Relaxed structures: Mg2SiS4

A uniaxial stress strained Mg2SiS4 along [11-20]. Positive strain is tensile. The atoms and the rest of the lattice relaxed, so that the only stress is the imposed one.

Mg2SiS4 (P-3m1), -2% uniaxial strain along [11-20], relaxed in HSE06 (VASP):
{"group": "C2/m", "cell": {"a": 12.878, "b": 7.213, "c": 5.951, "beta": 90.11}, "sites": [["Mg", "2a", 0, 0, 0], ["Mg", "2d", 0, 0.5, 0.5], ["Mg", "4f", 0.25, 0.25, 0.5], ["S", "4i", 0.1645, 0.5, 0.7389], ["S", "4i", 0.1823, 0, 0.7629], ["S", "8j", 0.0897, 0.2657, 0.241], ["Si", "4i", 0.1654, 0.5, 0.0914]]}

Mg2SiS4 (P-3m1), -2% uniaxial strain along [11-20], relaxed in PBEsol (VASP):
{"group": "C2/m", "cell": {"a": 12.802, "b": 7.176, "c": 5.946, "beta": 90.0}, "sites": [["Mg", "2a", 0, 0, 0], ["Mg", "2d", 0, 0.5, 0.5], ["Mg", "4f", 0.25, 0.25, 0.5], ["S", "4i", 0.1645, 0.5, 0.7375], ["S", "4i", 0.1803, 0, 0.763], ["S", "8j", 0.0892, 0.2633, 0.2419], ["Si", "4i", 0.1658, 0.5, 0.0916]]}

Mg2SiS4 (P-3m1), -2% uniaxial strain along [11-20], relaxed in r2SCAN (VASP):
{"group": "C2/m", "cell": {"a": 12.856, "b": 7.207, "c": 5.956, "beta": 90.07}, "sites": [["Mg", "2a", 0, 0, 0], ["Mg", "2d", 0, 0.5, 0.5], ["Mg", "4f", 0.25, 0.25, 0.5], ["S", "4i", 0.1646, 0.5, 0.7394], ["S", "4i", 0.1816, 0, 0.7625], ["S", "8j", 0.0895, 0.2649, 0.2415], ["Si", "4i", 0.1656, 0.5, 0.0919]]}

Mg2SiS4 (P-3m1), -1% uniaxial strain along [11-20], relaxed in HSE06 (VASP):
{"group": "C2/m", "cell": {"a": 12.814, "b": 7.286, "c": 5.945, "beta": 90.06}, "sites": [["Mg", "2a", 0, 0, 0], ["Mg", "2d", 0, 0.5, 0.5], ["Mg", "4f", 0.25, 0.25, 0.5], ["S", "4i", 0.1656, 0.5, 0.7386], ["S", "4i", 0.1811, 0, 0.7616], ["S", "8j", 0.0898, 0.2677, 0.2403], ["Si", "4i", 0.166, 0.5, 0.0915]]}

Mg2SiS4 (P-3m1), -1% uniaxial strain along [11-20], relaxed in PBEsol (VASP):
{"group": "C2/m", "cell": {"a": 12.74, "b": 7.249, "c": 5.939, "beta": 90.01}, "sites": [["Mg", "2a", 0, 0, 0], ["Mg", "2d", 0, 0.5, 0.5], ["Mg", "4f", 0.25, 0.25, 0.5], ["S", "4i", 0.1656, 0.5, 0.7371], ["S", "4i", 0.1792, 0, 0.7614], ["S", "8j", 0.0891, 0.2653, 0.241], ["Si", "4i", 0.1662, 0.5, 0.0916]]}

Mg2SiS4 (P-3m1), -1% uniaxial strain along [11-20], relaxed in r2SCAN (VASP):
{"group": "C2/m", "cell": {"a": 12.796, "b": 7.281, "c": 5.949, "beta": 90.04}, "sites": [["Mg", "2a", 0, 0, 0], ["Mg", "2d", 0, 0.5, 0.5], ["Mg", "4f", 0.25, 0.25, 0.5], ["S", "4i", 0.1657, 0.5, 0.7391], ["S", "4i", 0.1804, 0, 0.7612], ["S", "8j", 0.0895, 0.2668, 0.2408], ["Si", "4i", 0.1661, 0.5, 0.0919]]}

Mg2SiS4 (P-3m1), +1% uniaxial strain along [11-20], relaxed in HSE06 (VASP):
{"group": "C2/m", "cell": {"a": 12.693, "b": 7.434, "c": 5.932, "beta": 90.07}, "sites": [["Mg", "2a", 0, 0, 0], ["Mg", "2d", 0, 0.5, 0.5], ["Mg", "4f", 0.25, 0.25, 0.5], ["S", "4i", 0.1677, 0.5, 0.2621], ["S", "4i", 0.1786, 0, 0.2407], ["S", "8j", 0.09, 0.2716, 0.7609], ["Si", "4i", 0.1673, 0.5, 0.9085]]}

Mg2SiS4 (P-3m1), +1% uniaxial strain along [11-20], relaxed in PBEsol (VASP):
{"group": "C2/m", "cell": {"a": 12.624, "b": 7.395, "c": 5.925, "beta": 90.02}, "sites": [["Mg", "2a", 0, 0, 0], ["Mg", "2d", 0, 0.5, 0.5], ["Mg", "4f", 0.25, 0.25, 0.5], ["S", "4i", 0.1678, 0.5, 0.2638], ["S", "4i", 0.1771, 0, 0.2416], ["S", "8j", 0.0891, 0.2692, 0.7607], ["Si", "4i", 0.1671, 0.5, 0.9084]]}

Mg2SiS4 (P-3m1), +1% uniaxial strain along [11-20], relaxed in r2SCAN (VASP):
{"group": "C2/m", "cell": {"a": 12.682, "b": 7.428, "c": 5.936, "beta": 90.05}, "sites": [["Mg", "2a", 0, 0, 0], ["Mg", "2d", 0, 0.5, 0.5], ["Mg", "4f", 0.25, 0.25, 0.5], ["S", "4i", 0.1677, 0.5, 0.2616], ["S", "4i", 0.178, 0, 0.2413], ["S", "8j", 0.0897, 0.2708, 0.7605], ["Si", "4i", 0.1672, 0.5, 0.908]]}

Mg2SiS4 (P-3m1), +2% uniaxial strain along [11-20], relaxed in HSE06 (VASP):
{"group": "C2/m", "cell": {"a": 12.636, "b": 7.507, "c": 5.926, "beta": 90.14}, "sites": [["Mg", "2a", 0, 0, 0], ["Mg", "2d", 0, 0.5, 0.5], ["Mg", "4f", 0.25, 0.25, 0.5], ["S", "4i", 0.1687, 0.5, 0.2625], ["S", "4i", 0.1773, 0, 0.2417], ["S", "8j", 0.0902, 0.2736, 0.7615], ["Si", "4i", 0.1679, 0.5, 0.9084]]}

Mg2SiS4 (P-3m1), +2% uniaxial strain along [11-20], relaxed in PBEsol (VASP):
{"group": "C2/m", "cell": {"a": 12.571, "b": 7.468, "c": 5.917, "beta": 90.03}, "sites": [["Mg", "2a", 0, 0, 0], ["Mg", "2d", 0, 0.5, 0.5], ["Mg", "4f", 0.25, 0.25, 0.5], ["S", "4i", 0.1688, 0.5, 0.2642], ["S", "4i", 0.1761, 0, 0.243], ["S", "8j", 0.0891, 0.2712, 0.7615], ["Si", "4i", 0.1676, 0.5, 0.9084]]}

Mg2SiS4 (P-3m1), +2% uniaxial strain along [11-20], relaxed in r2SCAN (VASP):
{"group": "C2/m", "cell": {"a": 12.627, "b": 7.501, "c": 5.929, "beta": 90.1}, "sites": [["Mg", "2a", 0, 0, 0], ["Mg", "2d", 0, 0.5, 0.5], ["Mg", "4f", 0.25, 0.25, 0.5], ["S", "4i", 0.1687, 0.5, 0.262], ["S", "4i", 0.1768, 0, 0.2423], ["S", "8j", 0.0899, 0.2727, 0.7611], ["Si", "4i", 0.1678, 0.5, 0.908]]}

Mg2SiS4 (P-3m1), +2% uniaxial strain along [11-20], other dimensions held, relaxed in HSE06 (VASP):
{"group": "C2/m", "cell": {"a": 12.748, "b": 7.507, "c": 5.939, "beta": 90.0}, "sites": [["Mg", "2a", 0, 0, 0], ["Mg", "2d", 0, 0.5, 0.5], ["Mg", "4f", 0.25, 0.25, 0.5], ["S", "4i", 0.1681, 0.5, 0.2622], ["S", "4i", 0.1787, 0, 0.2412], ["S", "8j", 0.0905, 0.2736, 0.7612], ["Si", "4i", 0.1676, 0.5, 0.9085]]}

Mg2SiS4 (P-3m1), +2% uniaxial strain along [11-20], other dimensions held, relaxed in PBEsol (VASP):
{"group": "C2/m", "cell": {"a": 12.682, "b": 7.468, "c": 5.932, "beta": 90.0}, "sites": [["Mg", "2a", 0, 0, 0], ["Mg", "2d", 0, 0.5, 0.5], ["Mg", "4f", 0.25, 0.25, 0.5], ["S", "4i", 0.1682, 0.5, 0.2641], ["S", "4i", 0.1774, 0, 0.2419], ["S", "8j", 0.0895, 0.2712, 0.7611], ["Si", "4i", 0.1674, 0.5, 0.9086]]}

Mg2SiS4 (P-3m1), +2% uniaxial strain along [11-20], other dimensions held, relaxed in r2SCAN (VASP):
{"group": "C2/m", "cell": {"a": 12.738, "b": 7.501, "c": 5.943, "beta": 90.0}, "sites": [["Mg", "2a", 0, 0, 0], ["Mg", "2d", 0, 0.5, 0.5], ["Mg", "4f", 0.25, 0.25, 0.5], ["S", "4i", 0.1681, 0.5, 0.2618], ["S", "4i", 0.1782, 0, 0.2416], ["S", "8j", 0.0902, 0.2727, 0.7608], ["Si", "4i", 0.1675, 0.5, 0.908]]}
